Relaxed structures: HfTi2Se6

In HfTi2Se6, a fraction x of the Ti atoms was replaced by Zr. Every composition used one cell of 9 atoms with 2 of these sites, and the atoms and the lattice relaxed.

HfTi2Se6 (P-31m), relaxed in r2SCAN+rVV10 (our DFT code):
{"group": "P-31m", "cell": {"a": 6.27, "c": 6.121}, "sites": [["Hf", "1a", 0, 0, 0], ["Se", "6k", 0, 0.3435, 0.2503], ["Ti", "2c", "1/3", "2/3", 0]]}

HfTi2Se6 (P-31m), relaxed in LDA (GPAW):
{"group": "P-31m", "cell": {"a": 6.094, "c": 5.841}, "sites": [["Hf", "1a", 0, 0, 0], ["Se", "6k", 0, 0.3437, 0.2654], ["Ti", "2c", "1/3", "2/3", 0]]}

HfTi2Se6 (P-31m), relaxed in BEEF-vdW (VASP):
{"group": "P-31m", "cell": {"a": 6.307, "c": 6.59}, "sites": [["Hf", "1a", 0, 0, 0], ["Se", "6k", 0, 0.3432, 0.2362], ["Ti", "2c", "1/3", "2/3", 0]]}

HfTi2Se6 (P-31m), relaxed in vdW-DF-C09 (SIESTA):
{"group": "P-31m", "cell": {"a": 6.225, "c": 5.979}, "sites": [["Hf", "1a", 0, 0, 0], ["Se", "6k", 0, 0.3425, 0.2612], ["Ti", "2c", "1/3", "2/3", 0]]}

HfZrTiSe6 (P312), relaxed in rVV10 (our DFT code):
{"group": "P312", "cell": {"a": 6.478, "c": 6.142}, "sites": [["Hf", "1a", 0, 0, 0], ["Se", "6l", 0.343, 0.012, 0.2566], ["Ti", "1e", "2/3", "1/3", 0], ["Zr", "1c", "1/3", "2/3", 0]]}

HfZrTiSe6 (P312), relaxed in LDA (GPAW):
{"group": "P312", "cell": {"a": 6.235, "c": 5.888}, "sites": [["Hf", "1a", 0, 0, 0], ["Se", "6l", 0.3432, 0.0123, 0.2659], ["Ti", "1e", "2/3", "1/3", 0], ["Zr", "1c", "1/3", "2/3", 0]]}

HfZrTiSe6 (P312), relaxed in BEEF-vdW (VASP):
{"group": "P312", "cell": {"a": 6.46, "c": 6.62}, "sites": [["Hf", "1a", 0, 0, 0], ["Se", "6l", 0.3425, 0.012, 0.2366], ["Ti", "1e", "2/3", "1/3", 0], ["Zr", "1c", "1/3", "2/3", 0]]}

HfZrTiSe6 (P312), relaxed in vdW-DF-C09 (SIESTA):
{"group": "P312", "cell": {"a": 6.359, "c": 6.016}, "sites": [["Hf", "1a", 0, 0, 0], ["Se", "6l", 0.342, 0.0112, 0.2617], ["Ti", "1e", "2/3", "1/3", 0], ["Zr", "1c", "1/3", "2/3", 0]]}

HfZr2Se6 (P-31m), relaxed in r2SCAN+rVV10 (our DFT code):
{"group": "P-31m", "cell": {"a": 6.54, "c": 6.192}, "sites": [["Hf", "1a", 0, 0, 0], ["Se", "6k", 0, 0.3306, 0.2528], ["Zr", "2c", "1/3", "2/3", 0]]}

HfZr2Se6 (P-31m), relaxed in rVV10 (our DFT code):
{"group": "P-31m", "cell": {"a": 6.602, "c": 6.186}, "sites": [["Hf", "1a", 0, 0, 0], ["Se", "6k", 0, 0.3311, 0.2578], ["Zr", "2c", "1/3", "2/3", 0]]}

HfZr2Se6 (P-31m), relaxed in BEEF-vdW (VASP):
{"group": "P-31m", "cell": {"a": 6.587, "c": 6.665}, "sites": [["Hf", "1a", 0, 0, 0], ["Se", "6k", 0, 0.3306, 0.2376], ["Zr", "2c", "1/3", "2/3", 0]]}

HfZr2Se6 (P-31m), relaxed in vdW-DF-C09 (SIESTA):
{"group": "P-31m", "cell": {"a": 6.481, "c": 6.063}, "sites": [["Hf", "1a", 0, 0, 0], ["Se", "6k", 0, 0.331, 0.2621], ["Zr", "2c", "1/3", "2/3", 0]]}
